Magnetic moments of GdMoO4Br (P-1)

The starting structure is Materials Project mp-1193134.

VASP relaxed the atoms and the lattice in PBE+U, with PBE PAW potentials (O, Br, Mo_pv, Gd), a 520 eV cutoff, Gaussian smearing of 0.05 eV, U = 4.38 eV on Mo d, U = 6 eV on Gd f and 4×3×2 k-points along the computed cell's own vectors. The spins are collinear and spin–orbit coupling is left out, so no moment has an orbital part. An atom's moment is the part within a sphere round it, so the atoms' moments needn't add up to the cell's. In a test, a search of spin orders like the one below ended with antiparallel spins for three in four known antiferromagnets, and with parallel ones for seven in eight ferromagnets.

Computing times, on virtual CPUs of a shared server
Method | k-points | Work | Runs | Total CPU time
PBE+U (VASP) | 4×3×2 | 1 cell of 28 atoms, relaxed | 4 | 10 h
A total includes any relaxation, mostly from another method's geometry, and further runs for band edges, spin states, other properties or references, whose cells and meshes can differ.

The PBE+U formation energy is against the pure elements, each relaxed by the same method but with no U on Mo. It includes the fitted corrections of Wang et al. (2021) that the Materials Project uses: −0.687 eV for each O, −0.534 eV for each Br and −3.202 eV for each Mo. In a test on known compounds, such values lay typically 0.05 eV per atom from measured enthalpies, and over 0.18 in one case of ten. It doesn't show whether the crystal is stable against other compounds.

The crystal is triclinic, P-1 (No. 2), with a = 7.082 Å, b = 7.407 Å, c = 11.050 Å, α = 103.6°, β = 107.6°, γ = 94.8°. These and the sites are of the conventional cell, and the computed one has 28 atoms.

Element | Site | Position | Spin moment in PBE+U (μB)
O | 2i | 0.3433, 0.2583, 0.0376 | −0.01
O | 2i | 0.0121, 0.1138, 0.7968 | −0.01
O | 2i | 0.6462, 0.6371, 0.1969 | −0.01
O | 2i | 0.5975, 0.0118, 0.1863 | −0.01
O | 2i | 0.0320, 0.6485, 0.6735 | −0.01
O | 2i | 0.2783, 0.6033, 0.3067 | −0.01
O | 2i | 0.3240, 0.4954, 0.5467 | −0.01
O | 2i | 0.3438, 0.2256, 0.2991 | −0.01
Br | 2i | 0.2634, 0.0088, 0.5216 | −0.02
Br | 2i | 0.8086, 0.2842, 0.0134 | −0.02
Mo | 2i | 0.2740, 0.1810, 0.8652 | 0.00
Mo | 2i | 0.2286, 0.4168, 0.3725 | 0.00
Gd | 2i | 0.6647, 0.1008, 0.7291 | 6.85
Gd | 2i | 0.6228, 0.3405, 0.2315 | 6.84

Property | Method and value
Net spin moment of the 28-atom cell | PBE+U gives 28.00 μB
Formation energy | PBE+U gives −2.629 eV/atom
Volume | PBE+U gives 18.90 Å³ per atom

In PBE+U the state given has parallel spins, and a gap at the computed k-points. Its spins started with sizes of 1 μB on Mo and 7 μB on Gd. The crystal was first relaxed from a start with parallel spins, and two other patterns of signs were then tried at that geometry. The first state is the one given. The nearest other had antiparallel spins that cancel, and lay within 1 meV per atom of Gd of it, above or below. So small a difference leaves the true order open. The relaxation kept the symmetry of the atoms and their starting spins. Any distortions of under 0.02 Å were then averaged out.